Relaxed structures: ZrTi5N6

A uniaxial stress strained ZrTi5N6 along [010]. Positive strain is tensile. Indices refer to the conventional cell of the ordered crystal (C2/m). On the cubic axes of the simpler crystal in which Ti and Zr aren't told apart, [010] is of the type <110>. The atoms and the rest of the lattice relaxed, so that the only stress is the imposed one.

ZrTi5N6 (C2/m), -1.2% uniaxial strain along [010], relaxed in PBEsol:
{"group": "C2/m", "cell": {"a": 13.204, "b": 2.983, "c": 6.07, "beta": 103.31}, "sites": [["N", "4i", 0.0005, 0, 0.7639], ["N", "4i", 0.1662, 0.5, 0.0829], ["N", "4i", 0.1708, 0.5, 0.5857], ["Ti", "2b", 0, 0.5, 0], ["Ti", "4i", 0.1699, 0, 0.3295], ["Ti", "4i", 0.1703, 0, 0.8405], ["Zr", "2d", 0, 0.5, 0.5]]}

ZrTi5N6 (C2/m), +1.2% uniaxial strain along [010], relaxed in PBEsol:
{"group": "C2/m", "cell": {"a": 13.16, "b": 3.055, "c": 6.017, "beta": 103.25}, "sites": [["N", "4i", 0.0005, 0, 0.7626], ["N", "4i", 0.1661, 0.5, 0.083], ["N", "4i", 0.1709, 0.5, 0.5856], ["Ti", "2b", 0, 0.5, 0], ["Ti", "4i", 0.1697, 0, 0.3292], ["Ti", "4i", 0.1704, 0, 0.8407], ["Zr", "2d", 0, 0.5, 0.5]]}

ZrTi5N6 (C2/m), +2.4% uniaxial strain along [010], relaxed in PBEsol:
{"group": "C2/m", "cell": {"a": 13.134, "b": 3.091, "c": 5.993, "beta": 103.22}, "sites": [["N", "4i", 0.0005, 0, 0.762], ["N", "4i", 0.1661, 0.5, 0.0831], ["N", "4i", 0.171, 0.5, 0.5856], ["Ti", "2b", 0, 0.5, 0], ["Ti", "4i", 0.1697, 0, 0.329], ["Ti", "4i", 0.1705, 0, 0.8408], ["Zr", "2d", 0, 0.5, 0.5]]}

ZrTi5N6 (C2/m), +2.4% uniaxial strain along [010], other dimensions held, relaxed in PBEsol:
{"group": "C2/m", "cell": {"a": 13.184, "b": 3.091, "c": 6.042, "beta": 103.27}, "sites": [["N", "4i", 0.0005, 0, 0.7619], ["N", "4i", 0.1661, 0.5, 0.0831], ["N", "4i", 0.1709, 0.5, 0.5856], ["Ti", "2b", 0, 0.5, 0], ["Ti", "4i", 0.1699, 0, 0.3285], ["Ti", "4i", 0.1705, 0, 0.8414], ["Zr", "2d", 0, 0.5, 0.5]]}
